Relaxed structures: SnSb2Te4

The amount of P in a sheet of SnSb2Te4 was varied, by putting it in place of one Te atom (6-fold site) in cells of 28 and 7 atoms. In each cell the atoms and the in-plane lattice relaxed.

P substituting for Te (6-fold site) in a sheet of SnSb2Te4, 6.25% P, relaxed in PBE (VASP):
28
Lattice="8.6837 0 0 -4.3419 7.5203 0 0 0 24.1057" pbc="T T F"
Te 2.171 3.79 6.519
Te 0.026 7.505 6.519
Te 4.316 7.505 6.519
Te -2.171 3.76 6.602
Sb 2.171 1.253 8.117
Sb 6.513 1.205 8.266
Sb 0.042 5.038 8.266
Sb 4.3 5.038 8.266
Te 0.021 2.494 10.177
Te 4.32 2.494 10.177
Te -2.171 6.292 10.177
Te 2.171 6.267 10.275
Sn -2.171 3.76 11.994
Sn 0.192 0.111 12.235
Sn 4.15 0.111 12.235
Sn 2.171 3.539 12.235
Te 6.513 1.239 13.916
P 2.171 1.253 13.885
Te 0.013 5.021 13.916
Te 4.329 5.021 13.916
Sb 0.08 2.461 15.784
Sb 4.262 2.461 15.784
Sb -2.171 6.359 15.784
Sb 2.171 6.267 15.923
Te -2.171 3.76 17.366
Te 0.033 0.019 17.542
Te 4.309 0.019 17.542
Te 2.171 3.722 17.542

P substituting for Te (6-fold site) in a sheet of SnSb2Te4, 25% P, relaxed in PBE (VASP):
7
Lattice="4.1911 0 0 -2.0955 3.6296 0 0 0 24.1057" pbc="T T F"
Te 0 0 6.585
Sb 2.096 1.21 8.365
Te 0 2.42 10.357
Sn 0 0 12.454
P 2.096 1.21 13.849
Sb 0 2.42 15.491
Te 0 0 17.268
